Computed properties of Sc6PtAuIn4 (I4/mmm)

Sc6PtAuIn4 was derived from Sc3AuIn2 (P4/mmm) by replacing 50% of the Au by Cu in an ordered pattern, then replacing Cu by Pt.

The DFT code relaxed the cell in r2SCAN, with the DFT code's soft PAW datasets, plane waves to 500 eV, Gaussian smearing of 0.1 eV. A copy was also relaxed with the hybrid HSE06, PBEsol and the machine-learned potential PET-MAD-S 1.6.

Computing times, on virtual CPUs of a shared Intel Xeon server
Method | k-points | One run
r2SCAN | 7×7×7 | 2.1 min on 2 CPUs
PBEsol | 7×7×7 | 2.1 min on 1 CPU
r2SCAN+rVV10+SOC | 7×7×7 | 2.3 min on 4 CPUs
HSE06 | 7×7×7 | 2.3 min on 16 CPUs
PET-MAD-S 1.6 | n/a | under 1 s on 1 CPU
One run is the wall time to compute the 12-atom cell from scratch, at fixed geometry with those k-points, plus any analysis of its bands, orbitals and charges, which differs between methods.

HSE06 tends to make a metal's bands too wide and its moments too large, so a GGA is often nearer to measurement. The density of states is a broadened average over interpolated bands, and can be 20% or more from the value at the Fermi level itself.

The crystal is tetragonal (I4/mmm). Its primitive cell in POSCAR format:
Sc6PtAuIn4
1.0
-4.7419 0 0
0 -4.7419 0
2.371 2.371 11.3057
Sc In Pt Au
6 4 1 1
Direct
0 0 0
0.5 0.5 0
0.1786 0.1786 0.3572
0.6786 0.6786 0.3572
0.3214 0.3214 0.6428
0.8214 0.8214 0.6428
0.0881 0.5881 0.1762
0.5887 0.0887 0.1773
0.4119 0.9119 0.8238
0.9113 0.4113 0.8227
0.25 0.75 0.5
0.75 0.25 0.5

Property | r2SCAN | HSE06 | PBEsol | PET-MAD-S 1.6
Formation energy (eV/atom) | −0.729 | −0.716 | −0.670 | −0.712
Volume per atom (Å³) | 21.18 | 21.29 | 20.53 | 21.14
Bulk modulus (GPa) | n/a | n/a | 84 | 69
Density of states within 0.4 eV of E_F (states/eV per atom) | 0.69 | 0.47 | 0.77 | n/a

It has no band gap in r2SCAN, and the states at the Fermi level are mainly Sc d. It has none in HSE06 either.

At 0 K, PET-MAD-S 1.6 finds a vibration that is very soft or unstable.